Relaxed structures: Sc2AlN3

Films of Sc2AlN3 with (100) faces were cut to different thicknesses. Each has the bulk's composition, and bare surfaces. Indices refer to the conventional cell of the ordered crystal (Cmc21). On the hexagonal axes of the simpler crystal in which Al and Sc aren't told apart, (100) is of the type {11-20}. The in-plane lattice was held at the bulk's, and all atoms relaxed.

The (100) surface of Sc2AlN3 (Cmc21), 5.3 Å film, relaxed in PBEsol (VASP):
12
Lattice="6.136 0 0 0 4.4527 0 0 0 16.4495" pbc="T T F"
Sc 2.034 1.94 6.529
Sc 4.102 4.166 6.529
N 4.092 1.903 6.59
N 2.044 4.129 6.59
N 0.891 1.824 8.225
Al 5.119 2.014 8.225
N 5.245 4.05 8.225
Al 1.017 4.241 8.225
Sc 2.034 1.94 9.921
N 4.092 1.903 9.859
N 2.044 4.129 9.859
Sc 4.102 4.166 9.921

The (100) surface of Sc2AlN3 (Cmc21), 10.6 Å film, relaxed in PBEsol (VASP):
24
Lattice="6.136 0 0 0 4.4527 0 0 0 21.7726" pbc="T T F"
Sc 2.029 1.94 6.524
Sc 4.107 4.167 6.524
N 4.086 1.9 6.595
N 2.05 4.126 6.595
N 0.883 1.816 8.209
Al 5.13 2.022 8.206
N 5.253 4.042 8.209
Al 1.006 4.248 8.206
Sc 2.009 1.938 9.947
N 4.156 1.907 9.895
N 1.98 4.134 9.895
Sc 4.127 4.164 9.947
Sc 5.077 1.938 11.826
Sc 1.059 4.164 11.826
N 1.088 1.907 11.878
N 5.048 4.134 11.878
N 3.951 1.816 13.564
Al 2.062 2.022 13.566
N 2.185 4.042 13.564
Al 4.074 4.248 13.566
N 1.018 1.9 15.178
Sc 5.097 1.94 15.249
N 5.118 4.126 15.178
Sc 1.039 4.167 15.249

The (100) surface of Sc2AlN3 (Cmc21), 16.0 Å film, relaxed in PBEsol (VASP):
36
Lattice="6.136 0 0 0 4.4527 0 0 0 27.0957" pbc="T T F"
Sc 2.029 1.94 6.52
Sc 4.107 4.167 6.52
N 4.086 1.9 6.59
N 2.05 4.126 6.59
N 0.883 1.816 8.206
Al 5.13 2.021 8.202
N 5.253 4.042 8.206
Al 1.006 4.248 8.202
Sc 2.008 1.938 9.944
N 4.154 1.907 9.89
N 1.982 4.133 9.89
Sc 4.128 4.164 9.944
Sc 5.074 1.939 11.822
Sc 1.062 4.165 11.822
N 1.081 1.906 11.879
N 5.055 4.132 11.879
N 3.944 1.809 13.548
Al 2.074 2.029 13.548
N 2.192 4.036 13.548
Al 4.062 4.255 13.548
N 1.081 1.906 15.217
N 5.055 4.132 15.217
Sc 5.074 1.939 15.274
Sc 1.062 4.165 15.274
Sc 2.008 1.938 17.151
N 4.154 1.907 17.206
N 1.982 4.133 17.206
Sc 4.128 4.164 17.151
N 0.883 1.816 18.89
Al 5.13 2.021 18.894
N 5.253 4.042 18.89
Al 1.006 4.248 18.894
N 4.086 1.9 20.505
N 2.05 4.126 20.505
Sc 2.029 1.94 20.575
Sc 4.107 4.167 20.575
